Relaxed structures: Rb

In pure Rb, one Rb atom in 32 was replaced by K or Cs. All runs used one cell of 32 atoms, in which the atoms and the lattice relaxed.

Rb (Im-3m), relaxed in PBEsol (SIESTA):
{"group": "Im-3m", "cell": {"a": 5.232}, "sites": [["Rb", "2a", 0, 0, 0]]}

K substituting for Rb in Rb (Im-3m), 1 in 32, relaxed in r2SCAN (VASP):
{"group": "Fm-3m", "cell": {"a": 22.959}, "sites": [["K", "4a", 0, 0, 0], ["Rb", "4b", 0, 0, 0.5], ["Rb", "8c", 0.25, 0.25, 0.25], ["Rb", "24d", 0, 0.25, 0.25], ["Rb", "24e", 0, 0, 0.2499], ["Rb", "32f", 0.1236, 0.1236, 0.1236], ["Rb", "32f", 0.1252, 0.1252, 0.3748]]}

K substituting for Rb in Rb (Im-3m), 1 in 32, relaxed in PBE (VASP):
{"group": "Fm-3m", "cell": {"a": 22.621}, "sites": [["K", "4a", 0, 0, 0], ["Rb", "4b", 0, 0, 0.5], ["Rb", "8c", 0.25, 0.25, 0.25], ["Rb", "24d", 0, 0.25, 0.25], ["Rb", "24e", 0, 0, 0.2499], ["Rb", "32f", 0.1237, 0.1237, 0.1237], ["Rb", "32f", 0.1251, 0.1251, 0.3749]]}

K substituting for Rb in Rb (Im-3m), 1 in 32, relaxed in PBEsol (SIESTA):
{"group": "Fm-3m", "cell": {"a": 20.901}, "sites": [["K", "4a", 0, 0, 0], ["Rb", "4b", 0, 0, 0.5], ["Rb", "8c", 0.25, 0.25, 0.25], ["Rb", "24d", 0, 0.25, 0.25], ["Rb", "24e", 0, 0, 0.2495], ["Rb", "32f", 0.1241, 0.1241, 0.1241], ["Rb", "32f", 0.1251, 0.1251, 0.3749]]}

Cs substituting for Rb in Rb (Im-3m), 1 in 32, relaxed in r2SCAN (VASP):
{"group": "Fm-3m", "cell": {"a": 23.04}, "sites": [["Cs", "4a", 0, 0, 0], ["Rb", "4b", 0, 0, 0.5], ["Rb", "8c", 0.25, 0.25, 0.25], ["Rb", "24d", 0, 0.25, 0.25], ["Rb", "24e", 0, 0, 0.2507], ["Rb", "32f", 0.125, 0.125, 0.375], ["Rb", "32f", 0.127, 0.127, 0.127]]}

Cs substituting for Rb in Rb (Im-3m), 1 in 32, relaxed in PBE (VASP):
{"group": "Fm-3m", "cell": {"a": 22.696}, "sites": [["Cs", "4a", 0, 0, 0], ["Rb", "4b", 0, 0, 0.5], ["Rb", "8c", 0.25, 0.25, 0.25], ["Rb", "24d", 0, 0.25, 0.25], ["Rb", "24e", 0, 0, 0.2503], ["Rb", "32f", 0.1248, 0.1248, 0.3752], ["Rb", "32f", 0.1268, 0.1268, 0.1268]]}

Cs substituting for Rb in Rb (Im-3m), 1 in 32, relaxed in PBEsol (SIESTA):
{"group": "Fm-3m", "cell": {"a": 20.952}, "sites": [["Cs", "4a", 0, 0, 0], ["Rb", "4b", 0, 0, 0.5], ["Rb", "8c", 0.25, 0.25, 0.25], ["Rb", "24d", 0, 0.25, 0.25], ["Rb", "24e", 0, 0, 0.2508], ["Rb", "32f", 0.1249, 0.1249, 0.3751], ["Rb", "32f", 0.1259, 0.1259, 0.1259]]}
